Relaxed structures: Sr3Mn2FeO9

In Sr3Mn2FeO9, one Sr atom in 9 (site 2 of 3) was replaced by Na, Sc or Rb. All runs used one cell of 45 atoms, in which the atoms and the lattice relaxed.

Sr3Mn2FeO9 (P3m1), spin-polarized, relaxed in r2SCAN:
{"group": "P3m1", "cell": {"a": 5.387, "c": 6.59}, "sites": [["Fe", "1a", 0, 0, 0.5017], ["Mn", "1b", "1/3", "2/3", 0.165], ["Mn", "1c", "2/3", "1/3", 0.835], ["O", "3d", 0.1668, 0.3336, 0.3327], ["O", "3d", 0.3353, 0.1677, 0.6677], ["O", "3d", 0.501, 0.0019, 0.9988], ["Sr", "1a", 0, 0, 0.0004], ["Sr", "1b", "1/3", "2/3", 0.6667], ["Sr", "1c", "2/3", "1/3", 0.3335]]}

Sr3Mn2FeO9 (started in P3m1), spin-polarized, relaxed in PBEsol:
{"group": "P3", "cell": {"a": 5.348, "c": 6.542}, "sites": [["Fe", "1a", 0, 0, 0.4971], ["Mn", "1b", "1/3", "2/3", 0.8365], ["Mn", "1c", "2/3", "1/3", 0.1652], ["O", "3d", 0.1663, 0.3328, 0.6667], ["O", "3d", 0.3352, 0.1677, 0.3324], ["O", "3d", 0.5012, 0.4987, 0.0015], ["Sr", "1a", 0, 0, 0.9983], ["Sr", "1b", "1/3", "2/3", 0.3348], ["Sr", "1c", "2/3", "1/3", 0.6664]]}

Na substituting for Sr (site 2 of 3) in Sr3Mn2FeO9 (P3m1), 1 in 9, spin-polarized, relaxed in r2SCAN:
{"group": "R3", "cell": {"a": 9.293, "c": 19.712}, "sites": [["Fe", "9b", 0.0015, 0.673, 0.5008], ["Mn", "3a", 0, 0, 0.0554], ["Mn", "3a", 0, 0, 0.3899], ["Mn", "3a", 0, 0, 0.7182], ["Mn", "9b", 0.0012, 0.3335, 0.2782], ["Na", "3a", 0, 0, 0.5552], ["O", "9b", 0.0003, 0.4936, 0.5564], ["O", "9b", 0.0005, 0.1668, 0.669], ["O", "9b", 0.0012, 0.5036, 0.888], ["O", "9b", 0.0013, 0.5032, 0.222], ["O", "9b", 0.0031, 0.1707, 0.3318], ["O", "9b", 0.164, 0.6669, 0.447], ["O", "9b", 0.1663, 0.668, 0.1083], ["O", "9b", 0.1666, 0.497, 0.6662], ["O", "9b", 0.1666, 0.1665, 0.1111], ["Sr", "3a", 0, 0, 0.222], ["Sr", "3a", 0, 0, 0.8884], ["Sr", "9b", 0.0001, 0.3331, 0.112], ["Sr", "9b", 0.0001, 0.6667, 0.6662]]}

Na substituting for Sr (site 2 of 3) in Sr3Mn2FeO9 (P3m1), 1 in 9, spin-polarized, relaxed in PBEsol:
{"group": "R3", "cell": {"a": 9.222, "c": 19.544}, "sites": [["Fe", "9b", 0.0009, 0.6706, 0.168], ["Mn", "3a", 0, 0, 0.056], ["Mn", "3a", 0, 0, 0.3856], ["Mn", "3a", 0, 0, 0.7213], ["Mn", "9b", 0.0027, 0.3353, 0.9446], ["Na", "3a", 0, 0, 0.2208], ["O", "9b", 0.0003, 0.8326, 0.4457], ["O", "9b", 0.0009, 0.1685, 0.9991], ["O", "9b", 0.0018, 0.5018, 0.5554], ["O", "9b", 0.1643, 0.6673, 0.7763], ["O", "9b", 0.1647, 0.3334, 0.5558], ["O", "9b", 0.1649, 0.4982, 0.0011], ["O", "9b", 0.1656, 0.4981, 0.3329], ["O", "9b", 0.1663, 0.667, 0.4447], ["O", "9b", 0.1667, 0.8324, 0.2222], ["Sr", "3a", 0, 0, 0.5545], ["Sr", "3a", 0, 0, 0.8884], ["Sr", "9b", 0.0001, 0.6664, 0.0001], ["Sr", "9b", 0.0004, 0.3335, 0.7785]]}

Sc substituting for Sr (site 2 of 3) in Sr3Mn2FeO9 (P3m1), 1 in 9, spin-polarized, relaxed in r2SCAN:
{"group": "R3", "cell": {"a": 9.315, "c": 19.868}, "sites": [["Fe", "9b", 0.0008, 0.6701, 0.5003], ["Mn", "3a", 0, 0, 0.0561], ["Mn", "3a", 0, 0, 0.3894], ["Mn", "3a", 0, 0, 0.7246], ["Mn", "9b", 0.0012, 0.3364, 0.2773], ["O", "9b", 0.0006, 0.1681, 0.0018], ["O", "9b", 0.0023, 0.8355, 0.7748], ["O", "9b", 0.0029, 0.8363, 0.4404], ["O", "9b", 0.0103, 0.8389, 0.1143], ["O", "9b", 0.0143, 0.1789, 0.3303], ["O", "9b", 0.018, 0.1655, 0.6602], ["O", "9b", 0.1674, 0.347, 0.8894], ["O", "9b", 0.172, 0.8222, 0.5544], ["O", "9b", 0.1864, 0.381, 0.224], ["Sc", "3a", 0, 0, 0.5797], ["Sr", "3a", 0, 0, 0.2231], ["Sr", "3a", 0, 0, 0.8891], ["Sr", "9b", 0.0005, 0.662, 0.667], ["Sr", "9b", 0.0011, 0.3305, 0.4451]]}

Sc substituting for Sr (site 2 of 3) in Sr3Mn2FeO9 (P3m1), 1 in 9, spin-polarized, relaxed in PBEsol:
{"group": "R3", "cell": {"a": 9.25, "c": 19.724}, "sites": [["Fe", "9b", 0.0008, 0.6705, 0.1675], ["Mn", "3a", 0, 0, 0.0552], ["Mn", "3a", 0, 0, 0.3914], ["Mn", "3a", 0, 0, 0.7228], ["Mn", "9b", 0.003, 0.3339, 0.2773], ["O", "9b", 0.0021, 0.1697, 0.668], ["O", "9b", 0.004, 0.8355, 0.4418], ["O", "9b", 0.0045, 0.8359, 0.1074], ["O", "9b", 0.0112, 0.8395, 0.7808], ["O", "9b", 0.0142, 0.1783, 0.9969], ["O", "9b", 0.0173, 0.1658, 0.3269], ["O", "9b", 0.1699, 0.3492, 0.5556], ["O", "9b", 0.1746, 0.8229, 0.2214], ["O", "9b", 0.1883, 0.3833, 0.8906], ["Sc", "3a", 0, 0, 0.246], ["Sr", "3a", 0, 0, 0.5556], ["Sr", "3a", 0, 0, 0.8892], ["Sr", "9b", 0.0004, 0.6634, 0.334], ["Sr", "9b", 0.0006, 0.3298, 0.1118]]}

Rb substituting for Sr (site 2 of 3) in Sr3Mn2FeO9 (P3m1), 1 in 9, spin-polarized, relaxed in r2SCAN:
{"group": "R3", "cell": {"a": 9.338, "c": 19.816}, "sites": [["Fe", "9b", 0.0021, 0.6644, 0.8342], ["Mn", "3a", 0, 0, 0.0561], ["Mn", "3a", 0, 0, 0.3863], ["Mn", "3a", 0, 0, 0.723], ["Mn", "9b", 0.0021, 0.3338, 0.6123], ["O", "9b", 0.0012, 0.1693, 0.6658], ["O", "9b", 0.0024, 0.8322, 0.4477], ["O", "9b", 0.0025, 0.1694, 0.9979], ["O", "9b", 0.0076, 0.5092, 0.5539], ["O", "9b", 0.1588, 0.3348, 0.5561], ["O", "9b", 0.1629, 0.667, 0.7729], ["O", "9b", 0.1644, 0.4972, 0.0048], ["O", "9b", 0.1673, 0.827, 0.2225], ["O", "9b", 0.1674, 0.1639, 0.7766], ["Rb", "3a", 0, 0, 0.2221], ["Sr", "3a", 0, 0, 0.5553], ["Sr", "3a", 0, 0, 0.8883], ["Sr", "9b", 0.0002, 0.666, 0.9998], ["Sr", "9b", 0.0003, 0.3341, 0.4454]]}

Rb substituting for Sr (site 2 of 3) in Sr3Mn2FeO9 (P3m1), 1 in 9, spin-polarized, relaxed in PBEsol:
{"group": "R3", "cell": {"a": 9.259, "c": 19.61}, "sites": [["Fe", "9b", 0.0008, 0.6658, 0.8349], ["Mn", "3a", 0, 0, 0.0557], ["Mn", "3a", 0, 0, 0.3873], ["Mn", "3a", 0, 0, 0.7218], ["Mn", "9b", 0, 0.334, 0.6119], ["O", "9b", 0.0004, 0.8271, 0.1074], ["O", "9b", 0.0024, 0.1691, 0.666], ["O", "9b", 0.0027, 0.8346, 0.4458], ["O", "9b", 0.0076, 0.5049, 0.555], ["O", "9b", 0.1618, 0.4943, 0.003], ["O", "9b", 0.1652, 0.3339, 0.5554], ["O", "9b", 0.1669, 0.4993, 0.6654], ["O", "9b", 0.1681, 0.67, 0.4441], ["O", "9b", 0.1702, 0.8294, 0.2223], ["Rb", "3a", 0, 0, 0.2219], ["Sr", "3a", 0, 0, 0.555], ["Sr", "3a", 0, 0, 0.8884], ["Sr", "9b", 0.0003, 0.6657, 0.0003], ["Sr", "9b", 0.0008, 0.3336, 0.7785]]}
